Relaxed structures: Sn4SeTe3

Films of Sn4SeTe3 were cut with (010) or (110) faces. Each has the bulk's composition, and bare surfaces. Indices refer to the conventional cell of the ordered crystal (P2/c). On the cubic axes of the simpler crystal in which Se and Te aren't told apart, (010) is of the type {110} and (110) is of the type {210}. The in-plane lattice was held at the bulk's, and all atoms relaxed.

Sn4SeTe3 (P2/c), relaxed in PBEsol:
{"group": "P2/c", "cell": {"a": 7.593, "b": 8.766, "c": 7.603, "beta": 109.47}, "sites": [["Se", "2f", 0.5, 0.3753, 0.75], ["Sn", "4g", 0.2553, 0.1328, 0.5078], ["Sn", "4g", 0.2628, 0.3807, 0.9976], ["Te", "2e", 0, 0.1247, 0.75], ["Te", "2e", 0, 0.3751, 0.25], ["Te", "2f", 0.5, 0.1248, 0.25]]}

The (010) surface of Sn4SeTe3 (P2/c), 8.8 Å film, relaxed in PBEsol:
16
Lattice="7.6022 -0.0001 0 -2.5301 7.1591 0 0 0 19.5764" pbc="T T F"
Te 0.635 3.579 6.406
Te 5.702 0 6.504
Sn 3.239 1.898 6.758
Sn 5.635 5.261 6.758
Sn 6.936 1.856 8.449
Sn 1.938 5.303 8.449
Te 1.901 0 8.628
Se 4.437 3.579 8.617
Te 5.702 0 10.949
Se 0.635 3.579 10.959
Sn 3.134 1.856 11.127
Sn -1.863 5.303 11.127
Sn -0.563 1.898 12.818
Sn 1.834 5.261 12.818
Te 1.901 0 13.073
Te 4.437 3.579 13.17

The (110) surface of Sn4SeTe3 (P2/c), 11.1 Å film, relaxed in PBEsol:
32
Lattice="7.6022 -0.0001 0 -2.5301 11.317 0 0 0 22.8461" pbc="T T F"
Te 0.722 1.357 6.502
Te 3.13 7.083 6.552
Sn 1.887 4.233 6.774
Sn 4.376 9.924 6.945
Sn 5.888 2.348 7.946
Te -0.575 5.335 7.941
Sn 0.801 8.204 8
Se 2.065 10.964 8.015
Sn 1.864 0.784 9.157
Sn 4.392 6.611 9.186
Te 3.228 3.652 9.324
Se -1.992 9.359 9.357
Sn 3.207 10.455 10.568
Te 7.006 1.951 10.661
Sn 0.667 4.782 10.651
Te 1.886 7.643 10.705
Te 5.728 5.939 12.141
Te 3.139 0.314 12.185
Sn -0.655 8.801 12.195
Sn 4.407 3.127 12.278
Se 2.005 4.223 13.489
Te 4.386 9.93 13.522
Sn 0.678 1.481 13.689
Sn 3.222 6.971 13.66
Se 5.549 2.618 14.831
Sn -0.789 5.378 14.846
Te 0.587 8.247 14.905
Sn 1.726 11.234 14.9
Sn 3.239 3.658 15.901
Sn -1.875 9.35 16.072
Te 1.82 0.908 16.344
Te 4.484 6.499 16.294
